Ta2NbC3 (P-62c)

This crystal was modelled from Ta2NbN3 (P-62c; itself made from TaN by substitution) by replacing N by C.

Structure relaxed by PBEsol in a DFT program. Relaxed separately: the machine-learned potential PET-OMat-S and r2SCAN.

Computing times, on virtual CPUs of a shared Intel Xeon (Granite Rapids) server
Method | k-points | One run
PBEsol | 7×7×5 | 80 s on 1 CPU
r2SCAN | 7×7×5 | 44 s on 1 CPU
PET-OMat-S | n/a | under 1 s on 1 CPU
One run is the wall time to compute the 12-atom cell from scratch, at fixed geometry with those k-points, plus any analysis of its bands, orbitals and charges, which differs between methods.

The density of states is a broadened average over interpolated bands, and can be 20% or more from the value at the Fermi level itself. PBEsol: This metal's shear constants change too much with the k-mesh or smearing to give. The formation energy's elemental references include diamond-cubic C.

The crystal is hexagonal (P-62c). Its primitive cell in extended XYZ format, in Å:
12
Lattice="5.2454 0 0 -2.6227 4.5427 0 0 0 5.9956" pbc="T T T"
C 2.136 0 0
C 1.555 2.693 0
C -1.068 1.85 0
C 2.136 0 2.998
C 1.555 2.693 2.998
C -1.068 1.85 2.998
Nb 2.623 1.514 1.499
Nb 0 3.028 4.497
Ta 0 0 0
Ta 0 3.028 1.499
Ta 0 0 2.998
Ta 2.623 1.514 4.497

Property | PBEsol | PET-OMat-S | r2SCAN
Formation energy (eV/atom) | −0.125 | −0.153 | −0.201
Volume per atom (Å³) | 11.91 | 12.32 | 12.16
Bulk modulus (GPa) | 270 | 252 | n/a
Density of states within 0.4 eV of E_F (states/eV per atom) | 0.56 | n/a | 0.52
Highest phonon at Γ (cm⁻¹) | 797 | 747 | n/a

It has no band gap in PBEsol, and the states at the Fermi level are mainly Ta d and C p.

At 0 K, PBEsol finds it unstable, with imaginary vibration at the zone centre (down to 120i cm⁻¹).